Computed properties of Na2CdSbH (P4/mmm)

Na2CdSbH was built from Na2CaSbH (P4/mmm) by replacing Ca by Cd.

The geometry is from r2SCAN (VASP, 520 eV cutoff) under symmetry constraints. Values from PBEsol (Quantum ESPRESSO), the machine-learned potential PET-MAD-S 1.6 and vdW-DF2 (VASP) follow a separate relaxation.

Computing times, on virtual CPUs of a shared Intel Xeon server
Method | k-points | One run
r2SCAN (VASP) | 8×8×8 | not given
r2SCAN (GPAW) | 8×8×8 | 3.1 min on 2 CPUs
PBEsol (Quantum ESPRESSO) | 8×8×8 | not given
vdW-DF2 (VASP) | 8×8×8 | not given
SCAN (VASP) | 8×8×8 | not given
HSE06 (VASP) | 8×8×8 | not given
MN12-SX (VASP) | 5×5×4 | not given
PET-MAD-S 1.6 | n/a | under 1 s on 1 CPU
One run is the wall time to compute the 5-atom cell from scratch, at fixed geometry with those k-points, plus any analysis of its bands, orbitals and charges, which differs between methods. HSE06 (VASP) takes its exact exchange from every second k-point along each axis.

A machine-learned potential finds that this structure, once disturbed, distorts and gains at least 22 meV per atom. vdW-DF2 is the second nonlocal van der Waals functional, made for molecules. The density of states is a broadened average over interpolated bands, and can be 20% or more from the value at the Fermi level itself.

The crystal is tetragonal (P4/mmm). Its primitive cell in extended XYZ format, in Å:
5
Lattice="4.466 0 0 0 4.466 0 0 0 4.9084" pbc="T T T"
H 0 0 2.454
Na 0 2.233 2.454
Na 2.233 0 2.454
Cd 0 0 0
Sb 2.233 2.233 0

Formation energy (eV/atom): r2SCAN gives −0.281, PBEsol gives −0.189, PET-MAD-S 1.6 gives −0.290, vdW-DF2 gives −0.241
Volume per atom (Å³): r2SCAN gives 19.58, PBEsol gives 19.20, PET-MAD-S 1.6 gives 19.42, vdW-DF2 gives 22.16
Bulk modulus (GPa): PET-MAD-S 1.6 gives 37
Density of states at E_F (states/eV per atom): r2SCAN gives 0.14, PBEsol gives 0.17, vdW-DF2 gives 0.19
Highest phonon at Γ (cm⁻¹): PET-MAD-S 1.6 gives 868, vdW-DF2 gives 745

It has no band gap in r2SCAN. It has none in HSE06 either.

At 0 K, vdW-DF2 finds it unstable, with imaginary vibration at the zone centre (down to 171i cm⁻¹).